Relaxed structures: Cr

In pure Cr, one Cr atom in 32 was replaced by Be or Re. All runs used one cell of 32 atoms, in which the atoms and the lattice relaxed.

Be substituting for Cr in Cr (Im-3m), 1 in 32, relaxed in r2SCAN (doubtful: the cells may be in different spin or electronic states, so their differences needn't come from the stated change):
{"group": "Fm-3m", "cell": {"a": 11.291}, "sites": [["Be", "4a", 0, 0, 0], ["Cr", "4b", 0, 0, 0.5], ["Cr", "8c", 0.25, 0.25, 0.25], ["Cr", "24d", 0, 0.25, 0.25], ["Cr", "24e", 0, 0, 0.2459], ["Cr", "32f", 0.1246, 0.1246, 0.3754], ["Cr", "32f", 0.1258, 0.1258, 0.1258]]}

Be substituting for Cr in Cr (Im-3m), 1 in 32, relaxed in PBEsol (doubtful: the cells may be in different spin or electronic states, so their differences needn't come from the stated change):
{"group": "Fm-3m", "cell": {"a": 11.231}, "sites": [["Be", "4a", 0, 0, 0], ["Cr", "4b", 0, 0, 0.5], ["Cr", "8c", 0.25, 0.25, 0.25], ["Cr", "24d", 0, 0.25, 0.25], ["Cr", "24e", 0, 0, 0.246], ["Cr", "32f", 0.1245, 0.1245, 0.3755], ["Cr", "32f", 0.1257, 0.1257, 0.1257]]}

Be substituting for Cr in Cr (Im-3m), 1 in 32, relaxed in r2SCAN+rVV10 (doubtful: the cells may be in different spin or electronic states, so their differences needn't come from the stated change):
{"group": "Fm-3m", "cell": {"a": 11.265}, "sites": [["Be", "4a", 0, 0, 0], ["Cr", "4b", 0, 0, 0.5], ["Cr", "8c", 0.25, 0.25, 0.25], ["Cr", "24d", 0, 0.25, 0.25], ["Cr", "24e", 0, 0, 0.246], ["Cr", "32f", 0.1246, 0.1246, 0.3754], ["Cr", "32f", 0.1258, 0.1258, 0.1258]]}

Re substituting for Cr in Cr (Im-3m), 1 in 32, spin-polarized, relaxed in r2SCAN (doubtful):
{"group": "Fm-3m", "cell": {"a": 11.821}, "sites": [["Cr", "4b", 0, 0, 0.5], ["Cr", "8c", 0.25, 0.25, 0.25], ["Cr", "24d", 0, 0.25, 0.25], ["Cr", "24e", 0, 0, 0.251], ["Cr", "32f", 0.1251, 0.1251, 0.3749], ["Cr", "32f", 0.1252, 0.1252, 0.1252], ["Re", "4a", 0, 0, 0]]}

Re substituting for Cr in Cr (Im-3m), 1 in 32, spin-polarized, relaxed in PBEsol (doubtful):
{"group": "Fm-3m", "cell": {"a": 11.317}, "sites": [["Cr", "4b", 0, 0, 0.5], ["Cr", "8c", 0.25, 0.25, 0.25], ["Cr", "24d", 0, 0.25, 0.25], ["Cr", "24e", 0, 0, 0.2519], ["Cr", "32f", 0.1247, 0.1247, 0.3753], ["Cr", "32f", 0.1268, 0.1268, 0.1268], ["Re", "4a", 0, 0, 0]]}

Re substituting for Cr in Cr (Im-3m), 1 in 32, spin-polarized, relaxed in r2SCAN+rVV10 (doubtful):
{"group": "Fm-3m", "cell": {"a": 11.762}, "sites": [["Cr", "4b", 0, 0, 0.5], ["Cr", "8c", 0.25, 0.25, 0.25], ["Cr", "24d", 0, 0.25, 0.25], ["Cr", "24e", 0, 0, 0.2511], ["Cr", "32f", 0.1251, 0.1251, 0.3749], ["Cr", "32f", 0.1253, 0.1253, 0.1253], ["Re", "4a", 0, 0, 0]]}
